Sr2HfSe4 (I4/mmm)

Sr2HfSe4 was modelled from Ba2HfSe4 (I4/mmm) by replacing Ba by Sr.

VASP relaxed the cell in HSE06, with PBE PAW potentials (Se, Sr_sv, Hf_pv), a 520 eV cutoff, Gaussian smearing of 0.1 eV, 25% exact exchange screened at 0.2 1/Å, and energies, forces and stresses corrected to twice the k-points along each axis by r2SCAN's change. A copy was also relaxed with r2SCAN (VASP) and the machine-learned potential PET-MAD-S 1.6.

Computing times, on virtual CPUs of a shared Intel Xeon server
Method | k-points | One run
HSE06 (VASP) | 3×3×3 | 4.7 min on 8 CPUs
r2SCAN (VASP) | 7×7×7 | 3.6 min on 2 CPUs
SCAN+rVV10 (VASP) | 7×7×7 | 7.4 min on 1 CPU
HSEsol (VASP) | 3×3×3 | 5.7 min on 6 CPUs
PET-MAD-S 1.6 | n/a | under 1 s on 1 CPU
One run is the wall time to compute the 7-atom cell from scratch, at fixed geometry with those k-points, plus any analysis of its bands, orbitals and charges, which differs between methods. Semilocal runs correct the energies, forces and stresses of HSE06 (VASP) and HSEsol (VASP) for a coarse k-mesh, and a single run's time leaves them out.

A machine-learned potential finds that this structure, once disturbed, distorts and gains at least 69 meV per atom. The HSE06 k-mesh is coarse, which can put its gap about 0.05 eV off.

Property | HSE06 | r2SCAN | PET-MAD-S 1.6
Band gap (eV) | 0.88 | 0.56 | n/a
Formation energy (eV/atom) | −1.807 | −1.885 | −1.880
Volume per atom (Å³) | 29.30 | 29.41 | 29.27
Bulk modulus (GPa) | n/a | n/a | 53
Harmonic-mean hole mass (m_e) | n/a | 0.66 | n/a

In HSE06 the gap is indirect; the conduction edge is mainly Hf d. PBEsol in the program VASP disagrees on the band gap, giving 0.10 eV.

At 0 K, PET-MAD-S 1.6 finds it unstable, with imaginary vibration at the zone centre (down to 31i cm⁻¹).

{"space_group": "I4/mmm (No. 139)", "abc_angstrom": [5.112, 5.112, 15.7], "angles": [90, 90, 90], "sites": [["Se", "4c", 0, 0.5, 0], ["Se", "4e", 0, 0, 0.1689], ["Sr", "4e", 0, 0, 0.3595], ["Hf", "2a", 0, 0, 0]]}

Hf has 6 Se at 2.56 to 2.65 Å.